Relaxed structures: LiCrS2

In LiCrS2 at 6 GPa, every Cr atom was replaced by Mn or Ni. Each began in the structure of LiCrS2, and the atoms and the lattice relaxed at 6 GPa within its symmetry.

LiCrS2 (C2/m), at 6 GPa, spin-polarized, relaxed in PBEsol (VASP):
{"group": "C2/m", "cell": {"a": 5.679, "b": 3.373, "c": 5.767, "beta": 90.41}, "sites": [["Cr", "2a", 0, 0, 0], ["Li", "2c", 0, 0, 0.5], ["S", "4i", 0.1636, 0.5, 0.2332]]}

LiMnS2 (C2/m), at 6 GPa, spin-polarized, relaxed in PBEsol (VASP):
{"group": "C2/m", "cell": {"a": 5.816, "b": 3.286, "c": 5.579, "beta": 90.5}, "sites": [["Li", "2c", 0, 0, 0.5], ["Mn", "2a", 0, 0, 0], ["S", "4i", 0.1707, 0.5, 0.7752]]}

LiNiS2 (C2/m), at 6 GPa, relaxed in PBEsol (VASP):
{"group": "C2/m", "cell": {"a": 5.755, "b": 3.32, "c": 5.477, "beta": 90.05}, "sites": [["Li", "2c", 0, 0, 0.5], ["Ni", "2a", 0, 0, 0], ["S", "4i", 0.1666, 0.5, 0.7813]]}
